Monoclinic BiAs3Sb4Se6Te6 from first principles

BiAs3Sb4Se6Te6 was modelled from Bi2Sb2Se3Te3 (R3m) by replacing 75% of the Bi by As in an ordered pattern.

Method
We optimised the atoms and lattice with plane-wave PBE+D3(BJ) in VASP, keeping the symmetry. We then ran the hybrid HSE06 (VASP) on the result.

Computing times, on virtual CPUs of a shared server
Method | k-points | One run
PBE+D3(BJ) (VASP) | 5×3×1 | 4.5 min on 2 CPUs
r2SCAN+rVV10 (VASP) | 5×3×1 | 9.4 min on 4 CPUs
HSE06 (VASP) | 3×2×1 | 6.6 min on 4 CPUs
One run is the wall time to compute the 20-atom cell from scratch, at fixed geometry with those k-points, plus any analysis of its bands, orbitals and charges, which differs between methods.

The HSE06 k-mesh misses a band edge, which was reached by a step of 0.22 eV along the PBE+D3(BJ) bands. Spin-orbit coupling is left out of the properties listed below, though the crystal holds Bi and Te.

Structure
The crystal is monoclinic (Pm). Its primitive cell in extended XYZ format, in Å:
20
Lattice="4.0741 0 0 0 7.0499 -0.0059 0 -2.366 19.0735" pbc="T T T"
Se 0 4.618 18.907
Se 2.037 1.28 19.041
Se 2.037 -1.186 9.854
Se 4.074 2.341 9.837
Se 4.074 4.686 12.778
Se 2.037 1.159 12.762
Sb 2.037 3.526 17.057
Sb 0 0.031 17.22
Sb 4.074 4.682 8.044
Sb 2.037 1.159 8.014
Te 0 2.478 3.457
Te 2.037 5.755 3.37
Te 2.037 -1.119 15.387
Te 0 2.324 15.3
Te 2.037 3.519 6.238
Te 4.074 -0.017 6.192
As 2.037 3.471 11.451
As 4.074 -0.068 11.455
As 0 4.651 1.781
Bi 2.037 1.182 1.604

Bi has 3 Se at 2.96 to 2.97 and 3 Te at 3.04 to 3.05 Å; Sb has 3 Se at 2.95 to 3.00 and 3 Te at 2.93 to 3.00 Å.

Properties
Property | Method and value
Band gap (eV) | HSE06 gives 0.25
Formation energy (eV/atom) | PBE+D3(BJ) gives −0.153
Volume per atom (Å³) | PBE+D3(BJ) gives 27.39

Stability
Its PBE+D3(BJ) energy of mixing from Bi2Sb2Se3Te3 and As2Sb2Se3Te3 in the Cm structure is +14 meV/atom.